Relaxed structures: HgO

One point defect at a time was put into HgO: Hg vacancy; Hg interstitial; H interstitial. The perfect cell has 24 atoms. Its lattice was held, and the atoms relaxed.

HgO (P3121), relaxed in PBE+D3(BJ) (VASP):
{"group": "P3_121", "cell": {"a": 3.649, "c": 8.813}, "sites": [["Hg", "3a", 0, 0.7559, "2/3"], ["O", "3b", 0, 0.462, "1/6"]]}

HgO (P3121), relaxed in LDA (SIESTA):
{"group": "P3_121", "cell": {"a": 3.394, "c": 8.346}, "sites": [["Hg", "3b", 0, 0.312, "1/6"], ["O", "3a", 0, 0.4461, "2/3"]]}

A neutral Hg vacancy in HgO (P3121), 24-atom cell, relaxed in r2SCAN+D3(BJ) (VASP):
23
Lattice="7.1691 0 0 -3.5846 6.2087 0 0 0 8.7447" pbc="T T T"
O 4.5 1.609 0.11
Hg -2.998 5.231 1.342
Hg 2.076 2.171 1.524
Hg 0.396 5.453 1.458
Hg 5.819 2.282 1.575
O -1.742 6.007 2.728
O 5.208 0.072 2.898
O 3.356 3.094 2.861
O -0.123 3.28 2.892
Hg -1.409 4.092 4.314
Hg 3.987 0.856 4.365
Hg 2.196 3.901 4.355
O 2.796 1.564 5.897
O 4.531 4.548 5.909
O 1.07 4.621 5.922
O 5.859 1.879 6.32
Hg 2.739 0 7.23
Hg 6.267 0.011 7.192
Hg 0.901 3.044 7.285
Hg 4.499 3.076 7.367
O 3.168 4.464 8.378
O -0.693 4.676 8.608
O 0.851 1.522 8.72

A neutral Hg vacancy in HgO (P3121), 24-atom cell, relaxed in PBE+D3(BJ) (VASP):
23
Lattice="7.2978 0 0 -3.6489 6.3201 0 0 0 8.8126" pbc="T T T"
O 4.588 1.623 0.122
Hg -3.041 5.33 1.324
Hg 2.115 2.247 1.533
Hg 0.37 5.588 1.481
Hg 5.91 2.335 1.571
O -1.801 6.11 2.731
O 5.266 0.092 2.927
O 3.387 3.162 2.894
O -0.161 3.358 2.887
Hg -1.44 4.143 4.34
Hg 4.067 0.876 4.42
Hg 2.225 3.962 4.401
O 4.638 4.604 5.943
O 2.867 1.58 5.961
O 1.085 4.678 5.968
O 5.998 1.855 6.363
Hg 6.399 0.001 7.262
Hg 0.916 3.102 7.347
Hg -0.851 6.315 7.288
Hg 4.594 3.103 7.414
O 3.231 4.559 8.444
O -0.687 4.778 8.674
O 0.887 1.584 8.8

A neutral Hg interstitial in HgO (P3121), 24-atom cell, relaxed in r2SCAN+D3(BJ) (VASP):
25
Lattice="7.1691 0 0 -3.5846 6.2087 0 0 0 8.7447" pbc="T T T"
O 1.068 1.538 0.075
O 2.91 4.626 0.143
Hg 5.09 2.985 0.554
Hg 2.403 2.184 1.543
Hg 0.597 5.282 1.479
Hg -3.024 5.365 1.646
Hg -0.65 1.674 2.225
O 3.665 2.988 2.997
O 1.785 6.005 3.039
O 1.746 0.057 3.074
O 0.415 3.391 3.174
Hg 4.038 0.691 4.356
Hg 2.395 3.898 4.448
Hg -1.016 4.068 4.454
Hg 0.512 0.743 4.652
O 2.592 1.416 5.643
O -2.492 4.71 5.753
O -0.851 1.494 6.008
O 1.145 4.615 6.028
Hg 4.239 2.881 6.667
Hg -1.088 6.157 7.262
Hg 0.971 3.072 7.406
Hg 2.615 6.172 7.474
O 4.208 1.315 8.073
O -0.66 4.673 8.719

A neutral Hg interstitial in HgO (P3121), 24-atom cell, relaxed in PBE+D3(BJ) (VASP):
25
Lattice="7.2978 0 0 -3.6489 6.3201 0 0 0 8.8126" pbc="T T T"
O 1.088 1.569 0.092
O 2.932 4.725 0.173
Hg 5.126 3.07 0.595
Hg 0.607 5.401 1.459
Hg 2.439 2.227 1.558
Hg -3.108 5.479 1.673
Hg -0.607 1.752 2.222
O 3.684 3.05 3.034
O 1.816 6.204 2.997
O 1.748 0.077 3.095
O 0.382 3.534 3.162
Hg 4.112 0.711 4.354
Hg 2.406 3.953 4.49
Hg -1.057 4.159 4.478
Hg 0.527 0.744 4.695
O 2.67 1.376 5.7
O -2.555 4.738 5.791
O -0.817 1.487 6.082
O 1.17 4.661 6.086
Hg 4.354 2.884 6.713
Hg -1.04 6.235 7.315
Hg 0.99 3.104 7.469
Hg 2.682 6.258 7.536
O 4.335 1.338 8.165
O -0.688 4.739 8.787

A neutral H interstitial in HgO (P3121), 24-atom cell, relaxed in r2SCAN+D3(BJ) (VASP):
25
Lattice="7.1691 0 0 -3.5846 6.2087 0 0 0 8.7447" pbc="T T T"
O 2.68 4.6 0.065
O 4.477 1.611 0.161
H 0.224 1.377 0.311
Hg 0.475 5.342 1.504
Hg 4.004 5.289 1.536
Hg 2.342 2.198 1.631
Hg 5.73 2.324 1.665
O 1.661 0.077 2.895
O 5.259 0.04 2.966
O -0.063 3.122 3.01
O 3.611 3.168 3.01
Hg 0.478 0.844 4.445
Hg 2.345 4.025 4.419
Hg 4.028 0.832 4.452
Hg -1.288 3.948 4.486
O 0.994 4.746 5.816
O 2.711 1.503 5.928
O -2.63 4.584 5.94
O -0.772 1.498 5.993
Hg 0.726 3.145 7.191
Hg -0.92 6.142 7.312
Hg 2.57 6.092 7.325
Hg 4.397 3.064 7.388
O 1.102 1.611 8.707
O -0.777 4.61 8.735

A neutral H interstitial in HgO (P3121), 24-atom cell, relaxed in PBE+D3(BJ) (VASP):
25
Lattice="7.2978 0 0 -3.6489 6.3201 0 0 0 8.8126" pbc="T T T"
O 2.742 4.708 0.071
O 4.549 1.667 0.162
H 0.272 1.4 0.329
Hg 0.476 5.443 1.509
Hg 2.389 2.246 1.645
Hg 4.056 5.407 1.559
Hg 5.819 2.375 1.665
O 1.659 0.102 2.911
O 5.322 0.042 2.978
O -0.108 3.178 3.025
O 3.644 3.249 3.029
Hg 4.088 0.815 4.478
Hg 0.484 0.859 4.482
Hg -1.329 3.99 4.518
Hg 2.381 4.087 4.462
O 1.043 4.814 5.877
O 2.784 1.495 5.966
O -2.658 4.64 5.988
O -0.754 1.509 6.053
Hg 0.711 3.201 7.253
Hg 4.478 3.121 7.446
Hg -0.921 6.246 7.364
Hg 2.638 6.201 7.384
O 1.148 1.653 8.776
O -0.768 4.705 8.792
